Crystal record: LiAgZnSiSe4 (I-4)

This crystal was built from Cu2ZnSiSe4 (I-42m) by replacing 50% of the Cu by Ag in an ordered pattern, then replacing Cu by Li.

Structure relaxed by HSE06 in our DFT code. Relaxed separately: r2SCAN (our DFT code), the hybrid HISS+SOC (our DFT code) and the machine-learned potential PET-MAD-S 1.6+D3(BJ).

Computing times, on virtual CPUs of a shared AMD EPYC server
Method | k-points | One run
HSE06 (our DFT code) | 6×6×6 | 81 s on 6 CPUs
r2SCAN (our DFT code) | 6×6×6 | 86 s on 1 CPU
r2SCAN-L (VASP) | 6×6×6 | not given
HISS+SOC (our DFT code) | 3×3×3 | 4.4 min on 2 CPUs
PET-MAD-S 1.6+D3(BJ) | n/a | under 1 s on 1 CPU
One run is the wall time to compute the 8-atom cell from scratch, at fixed geometry with those k-points, plus any analysis of its bands, orbitals and charges, which differs between methods. Semilocal runs correct the energies, forces and stresses of HISS+SOC (our DFT code) for a coarse k-mesh, and a single run's time leaves them out.

HISS is a doubly range-separated hybrid on PBE, with exact exchange only at middle range.

Band gap (eV): HSE06 gives 2.10, r2SCAN gives 1.54, HISS+SOC gives 2.58
Formation energy (eV/atom): HSE06 gives −0.719, r2SCAN gives −0.703, PET-MAD-S 1.6+D3(BJ) gives −0.708
Volume per atom (Å³): HSE06 gives 23.47, r2SCAN gives 23.27, HISS+SOC gives 23.15, PET-MAD-S 1.6+D3(BJ) gives 22.76
Bulk modulus (GPa): HISS+SOC gives 50, PET-MAD-S 1.6+D3(BJ) gives 50
Harmonic-mean electron mass (m_e): r2SCAN gives 0.206, HISS+SOC gives 0.211
Harmonic-mean hole mass (m_e): r2SCAN gives 0.88, HISS+SOC gives 0.83

In HSE06 the gap is indirect.

At 0 K, HSE06 finds no imaginary vibration at the zone centre.

The crystal is tetragonal (I-4). Its primitive cell in POSCAR format:
LiAgZnSiSe4
1.0
-2.7764 2.7764 6.0897
2.7764 -2.7764 6.0897
2.7764 2.7764 -6.0897
Si Ag Li Zn Se
1 1 1 1 4
Direct
0.5 0.5 0
0.25 0.75 0.5
0.75 0.25 0.5
0 0 0
0.1447 0.6112 0.9807
0.3888 0.3695 0.5335
0.6305 0.164 0.0193
0.836 0.8553 0.4665

Li has 4 Se at 2.53 Å; Zn has 4 Se at 2.50 Å; Si has 4 Se at 2.29 Å.